Relaxed structures: BaSe

Biaxial strain was applied to BaSe in the (001) plane. Positive strain is tensile. The atoms and the rest of the lattice relaxed, so that the only stress is the imposed one.

BaSe (Fm-3m), relaxed in rev-vdW-DF2 (CP2K):
{"group": "Fm-3m", "cell": {"a": 6.629}, "sites": [["Ba", "4a", 0, 0, 0], ["Se", "4b", 0, 0, 0.5]]}

BaSe (Fm-3m), +0.8% biaxial strain in the (001) plane, relaxed in PBE (GPAW):
{"group": "I4/mmm", "cell": {"a": 4.755, "c": 6.654}, "sites": [["Ba", "2a", 0, 0, 0], ["Se", "2b", 0, 0, 0.5]]}

BaSe (Fm-3m), +1.6% biaxial strain in the (001) plane, relaxed in PBE (GPAW):
{"group": "I4/mmm", "cell": {"a": 4.793, "c": 6.637}, "sites": [["Ba", "2a", 0, 0, 0], ["Se", "2b", 0, 0, 0.5]]}

BaSe (Fm-3m), +1.6% biaxial strain in the (001) plane, relaxed in rev-vdW-DF2 (CP2K):
{"group": "I4/mmm", "cell": {"a": 4.763, "c": 6.602}, "sites": [["Ba", "2a", 0, 0, 0], ["Se", "2b", 0, 0, 0.5]]}

BaSe (Fm-3m), +2.4% biaxial strain in the (001) plane, relaxed in PBE (GPAW):
{"group": "I4/mmm", "cell": {"a": 4.83, "c": 6.62}, "sites": [["Ba", "2a", 0, 0, 0], ["Se", "2b", 0, 0, 0.5]]}

BaSe (Fm-3m), +2.4% biaxial strain in the (001) plane, relaxed in PBEsol (ABINIT):
{"group": "I4/mmm", "cell": {"a": 4.76, "c": 6.527}, "sites": [["Ba", "2a", 0, 0, 0], ["Se", "2b", 0, 0, 0.5]]}

BaSe (Fm-3m), +2.4% biaxial strain in the (001) plane, relaxed in r2SCAN (VASP):
{"group": "I4/mmm", "cell": {"a": 4.812, "c": 6.595}, "sites": [["Ba", "2a", 0, 0, 0], ["Se", "2b", 0, 0, 0.5]]}

BaSe (Fm-3m), +2.4% biaxial strain in the (001) plane, relaxed in rev-vdW-DF2 (CP2K):
{"group": "I4/mmm", "cell": {"a": 4.8, "c": 6.589}, "sites": [["Ba", "2a", 0, 0, 0], ["Se", "2b", 0, 0, 0.5]]}

BaSe (Fm-3m), +2.4% biaxial strain in the (001) plane, other dimensions held, relaxed in PBE (GPAW):
{"group": "I4/mmm", "cell": {"a": 4.83, "c": 6.671}, "sites": [["Ba", "2a", 0, 0, 0], ["Se", "2b", 0, 0, 0.5]]}

BaSe (Fm-3m), +2.4% biaxial strain in the (001) plane, other dimensions held, relaxed in rev-vdW-DF2 (CP2K):
{"group": "I4/mmm", "cell": {"a": 4.8, "c": 6.629}, "sites": [["Ba", "2a", 0, 0, 0], ["Se", "2b", 0, 0, 0.5]]}
